Computed properties of KZn2Al2 (I4/mmm)

The starting structure is that of KIn2Ga2 (I4/mmm), with Ga replaced by Al and In replaced by Zn.

How was it computed?
LDA: plane-wave DFT (VASP), gave the structure
PET-OMat-S: machine-learned potential, relaxed for itself
PBE+D3(BJ): plane-wave DFT (GPAW), relaxed for itself

Computing times, on virtual CPUs of a shared server
Method | k-points | One run
LDA (VASP) | 8×8×8 | not given
PBE+D3(BJ) (GPAW) | 8×8×8 | 2.8 min on 2 CPUs
r2SCAN+D3(BJ) (GPAW) | 8×8×8 | 6.2 min on 4 CPUs
PET-OMat-S | n/a | under 1 s on 1 CPU
One run is the wall time to compute the 5-atom cell from scratch, at fixed geometry with those k-points, plus any analysis of its bands, orbitals and charges, which differs between methods.

A machine-learned potential finds that this structure, once disturbed, distorts and gains at least 39 meV per atom. The density of states is a broadened average over interpolated bands, and can be 20% or more from the value at the Fermi level itself.

Where are the atoms?
data_KZn2Al2
_symmetry_space_group_name_H-M 'I4/mmm'
_symmetry_Int_Tables_number 139
_cell_length_a 4.348
_cell_length_b 4.348
_cell_length_c 10.901
_cell_angle_alpha 90
_cell_angle_beta 90
_cell_angle_gamma 90
loop_
_atom_site_label
_atom_site_fract_x
_atom_site_fract_y
_atom_site_fract_z
Al1 0 0 0.3759
K1 0 0 0
Zn1 0 0.5 0.25

What does the calculation predict?
Property | Method and value
Formation energy (eV/atom) | LDA gives 0.100, PET-OMat-S gives 0.103, PBE+D3(BJ) gives 0.151
Volume per atom (Å³) | LDA gives 20.61, PET-OMat-S gives 22.82, PBE+D3(BJ) gives 21.37
Bulk modulus (GPa) | PET-OMat-S gives 35
Density of states at E_F (states/eV per atom) | LDA gives 0.46, PBE+D3(BJ) gives 0.48

It has no band gap in LDA, and the states at the Fermi level are mainly Zn p and Al p.

What is known of its stability?
At 0 K, LDA finds no imaginary vibration at the zone centre, though PET-OMat-S finds it unstable, with imaginary vibration in a supercell of 40 atoms (down to 36i cm⁻¹). In LDA it is unstable against its elements.